Relaxed structures: LaPt4Ga6

In LaPt4Ga6, a fraction x of the Pt atoms was replaced by Ni. Every composition used one cell of 11 atoms with 4 of these sites, and the atoms and the lattice relaxed.

LaPt4Ga6 (P-6m2), relaxed in PBEsol (our DFT code):
{"group": "P-6m2", "cell": {"a": 7.33, "c": 4.027}, "sites": [["Ga", "3j", 0.5328, 0.0655, 0], ["Ga", "3k", 0.1979, 0.3958, 0.5], ["La", "1a", 0, 0, 0], ["Pt", "1c", "1/3", "2/3", 0], ["Pt", "3k", 0.4058, 0.2029, 0.5]]}

LaPt4Ga6 (P-6m2), relaxed in OFR2 (VASP):
{"group": "P-6m2", "cell": {"a": 7.332, "c": 4.015}, "sites": [["Ga", "3j", 0.5326, 0.0652, 0], ["Ga", "3k", 0.1978, 0.3957, 0.5], ["La", "1a", 0, 0, 0], ["Pt", "1c", "1/3", "2/3", 0], ["Pt", "3k", 0.405, 0.2025, 0.5]]}

LaPt4Ga6 (P-6m2), relaxed in HSE06 (our DFT code):
{"group": "P-6m2", "cell": {"a": 7.358, "c": 4.059}, "sites": [["Ga", "3j", 0.5326, 0.0653, 0], ["Ga", "3k", 0.1984, 0.3968, 0.5], ["La", "1a", 0, 0, 0], ["Pt", "1c", "1/3", "2/3", 0], ["Pt", "3k", 0.4065, 0.2032, 0.5]]}

LaNiPt3Ga6 (P-6m2), relaxed in PBEsol (our DFT code):
{"group": "P-6m2", "cell": {"a": 7.247, "c": 3.962}, "sites": [["Ga", "3j", 0.5254, 0.0509, 0], ["Ga", "3k", 0.2044, 0.4088, 0.5], ["La", "1a", 0, 0, 0], ["Ni", "1c", "1/3", "2/3", 0], ["Pt", "3k", 0.4054, 0.2027, 0.5]]}

LaNiPt3Ga6 (P-6m2), relaxed in HSE06 (our DFT code):
{"group": "P-6m2", "cell": {"a": 7.282, "c": 3.99}, "sites": [["Ga", "3j", 0.5258, 0.0516, 0], ["Ga", "3k", 0.2045, 0.409, 0.5], ["La", "1a", 0, 0, 0], ["Ni", "1c", "1/3", "2/3", 0], ["Pt", "3k", 0.406, 0.203, 0.5]]}

LaNi2Pt2Ga6 (Amm2), relaxed in PBEsol (our DFT code):
{"group": "Amm2", "cell": {"a": 3.96, "b": 7.131, "c": 12.357}, "sites": [["Ga", "2a", 0, 0, 0.5249], ["Ga", "2b", 0.5, 0, 0.2052], ["Ga", "4d", 0, 0.1961, 0.7427], ["Ga", "4e", 0.5, 0.2022, 0.3943], ["La", "2a", 0, 0, 0.9994], ["Ni", "2a", 0, 0, 0.3316], ["Ni", "2b", 0.5, 0, 0.7916], ["Pt", "4e", 0.5, 0.1944, 0.6033]]}

LaNi2Pt2Ga6 (Amm2), relaxed in OFR2 (VASP):
{"group": "Amm2", "cell": {"a": 3.947, "b": 7.129, "c": 12.361}, "sites": [["Ga", "2a", 0, 0, 0.5243], ["Ga", "2b", 0.5, 0, 0.2055], ["Ga", "4d", 0, 0.1961, 0.7432], ["Ga", "4e", 0.5, 0.202, 0.3939], ["La", "2a", 0, 0, 0.9999], ["Ni", "2a", 0, 0, 0.3315], ["Ni", "2b", 0.5, 0, 0.7916], ["Pt", "4e", 0.5, 0.1948, 0.6031]]}

LaNi2Pt2Ga6 (Amm2), relaxed in HSE06 (our DFT code):
{"group": "Amm2", "cell": {"a": 3.986, "b": 7.172, "c": 12.426}, "sites": [["Ga", "2a", 0, 0, 0.5258], ["Ga", "2b", 0.5, 0, 0.2051], ["Ga", "4d", 0, 0.1965, 0.7422], ["Ga", "4e", 0.5, 0.2009, 0.3942], ["La", "2a", 0, 0, 0.9997], ["Ni", "2a", 0, 0, 0.332], ["Ni", "2b", 0.5, 0, 0.7912], ["Pt", "4e", 0.5, 0.1943, 0.6034]]}

LaNi3PtGa6 (Amm2), relaxed in PBEsol (our DFT code):
{"group": "Amm2", "cell": {"a": 3.96, "b": 7.017, "c": 12.136}, "sites": [["Ga", "2a", 0, 0, 0.4656], ["Ga", "2b", 0.5, 0, 0.7996], ["Ga", "4d", 0, 0.2126, 0.2732], ["Ga", "4e", 0.5, 0.1917, 0.5958], ["La", "2a", 0, 0, 0.9991], ["Ni", "2a", 0, 0, 0.6656], ["Ni", "4e", 0.5, 0.185, 0.3959], ["Pt", "2b", 0.5, 0, 0.2069]]}

LaNi3PtGa6 (Amm2), relaxed in HSE06 (our DFT code):
{"group": "Amm2", "cell": {"a": 3.987, "b": 7.061, "c": 12.203}, "sites": [["Ga", "2a", 0, 0, 0.466], ["Ga", "2b", 0.5, 0, 0.7985], ["Ga", "4d", 0, 0.2109, 0.273], ["Ga", "4e", 0.5, 0.1911, 0.5961], ["La", "2a", 0, 0, 0.9993], ["Ni", "2a", 0, 0, 0.6663], ["Ni", "4e", 0.5, 0.1844, 0.3958], ["Pt", "2b", 0.5, 0, 0.2066]]}

LaNi4Ga6 (P-6m2), relaxed in PBEsol (our DFT code):
{"group": "P-6m2", "cell": {"a": 6.89, "c": 3.956}, "sites": [["Ga", "3j", 0.5344, 0.0687, 0], ["Ga", "3k", 0.2002, 0.4005, 0.5], ["La", "1a", 0, 0, 0], ["Ni", "1c", "1/3", "2/3", 0], ["Ni", "3k", 0.4228, 0.2114, 0.5]]}

LaNi4Ga6 (P-6m2), relaxed in OFR2 (VASP):
{"group": "P-6m2", "cell": {"a": 6.876, "c": 3.953}, "sites": [["Ga", "3j", 0.5346, 0.0692, 0], ["Ga", "3k", 0.2008, 0.4015, 0.5], ["La", "1a", 0, 0, 0], ["Ni", "1c", "1/3", "2/3", 0], ["Ni", "3k", 0.4229, 0.2114, 0.5]]}

LaNi4Ga6 (P-6m2), relaxed in HSE06 (our DFT code):
{"group": "P-6m2", "cell": {"a": 6.929, "c": 3.99}, "sites": [["Ga", "3j", 0.5349, 0.0697, 0], ["Ga", "3k", 0.2011, 0.4022, 0.5], ["La", "1a", 0, 0, 0], ["Ni", "1c", "1/3", "2/3", 0], ["Ni", "3k", 0.423, 0.2115, 0.5]]}
